Relaxed structures: Hg2GeSiAs4

In Hg2GeSiAs4, every Hg atom was replaced by Zn, Cd or Pb. Each began in the structure of Hg2GeSiAs4, and the atoms and the lattice relaxed within its symmetry.

Hg2GeSiAs4 (P1), relaxed in r2SCAN (VASP):
16
Lattice="-2.9162 2.9252 5.867 2.9265 -2.9292 5.8738 5.8657 5.8773 0.0039" pbc="T T T"
Ge 2.931 2.884 0.123
Si -0.01 2.808 2.901
Hg 5.965 3.15 2.932
Hg 2.971 5.854 3.051
As 1.326 1.447 4.293
As 4.463 4.393 4.57
Ge -0.04 0.056 5.742
Si 2.992 8.747 5.817
Hg 2.811 2.876 5.92
As -1.412 1.549 7.138
As 1.544 -1.421 7.226
As 1.507 4.56 7.362
As 4.312 1.312 7.451
Hg 0.087 2.963 8.74
As 1.5 1.309 10.232
As 4.351 4.476 10.448

Zn2GeSiAs4 (P1), relaxed in PBEsol (VASP):
16
Lattice="-2.8023 2.8028 5.6023 2.7947 -2.7963 5.5948 5.627 5.6292 0.0002" pbc="T T T"
Ge 2.877 2.77 0.112
Si 0.039 2.762 2.786
Zn 5.592 2.875 2.794
Zn 2.84 5.586 2.899
As 1.425 1.435 4.155
As 4.228 4.176 4.218
Ge 5.57 5.675 5.487
Zn 2.771 2.863 5.602
Si 2.869 8.384 5.584
As 1.406 -1.397 6.978
As 4.155 1.427 7.042
As 4.205 7.033 7.004
As 1.469 4.197 7.084
Zn -0.044 2.852 8.301
As 1.382 1.395 9.731
As 4.202 4.282 9.808

Cd2GeSiAs4 (P1), relaxed in PBEsol (VASP) (doubtful: two programs disagree under PBEsol):
16
Lattice="-2.8899 2.905 5.8236 2.9121 -2.9145 5.8391 5.8501 5.8676 0.0071" pbc="T T T"
Ge 2.952 2.869 0.13
Si 0.012 2.819 2.884
Cd 5.894 3.062 2.926
Cd 2.975 5.863 2.984
As 1.355 1.479 4.285
As 4.459 4.42 4.511
Ge -0.026 0.069 5.697
Si -2.826 2.86 5.776
Cd 2.863 2.911 5.868
As -1.436 1.488 7.118
As 1.548 -1.398 7.178
As 1.483 4.477 7.342
As 4.316 1.328 7.394
Cd 0.014 2.9 8.68
As 1.519 1.337 10.17
As 4.374 4.466 10.386

Cd2GeSiAs4 (P1), held on the lattice of Hg2GeSiAs4, relaxed in r2SCAN (VASP):
16
Lattice="-2.915 2.9272 5.8689 2.9268 -2.9274 5.8745 5.8673 5.8802 0.0065" pbc="T T T"
Ge 2.962 2.875 0.156
Si 0.002 2.827 2.903
Cd 5.919 3.054 2.945
Cd 2.964 5.869 3.015
As 1.344 1.498 4.309
As 4.503 4.453 4.535
Ge -0.031 0.094 5.725
Si -2.852 2.874 5.826
Cd 2.88 2.951 5.894
As 1.552 -1.395 7.223
As -1.452 1.501 7.157
As 4.314 1.313 7.436
As 1.464 4.496 7.387
Cd -0.006 2.921 8.75
As 1.515 1.332 10.241
As 4.377 4.472 10.478

Cd2GeSiAs4 (P1), held on the lattice of Hg2GeSiAs4, relaxed in PBEsol (VASP):
16
Lattice="-2.9103 2.9221 5.8464 2.9195 -2.9223 5.8507 5.8461 5.8608 0.0053" pbc="T T T"
Ge 2.948 2.866 0.132
Si 0.002 2.826 2.894
Cd 5.89 3.05 2.938
Cd 2.962 5.866 2.998
As 1.351 1.487 4.297
As 4.457 4.422 4.519
Ge -0.029 0.078 5.716
Si -2.845 2.875 5.8
Cd 2.858 2.922 5.888
As -1.453 1.493 7.139
As 1.548 -1.4 7.195
As 4.315 1.324 7.407
As 1.461 4.482 7.363
Cd -0.013 2.912 8.713
As 1.507 1.341 10.195
As 4.362 4.464 10.411
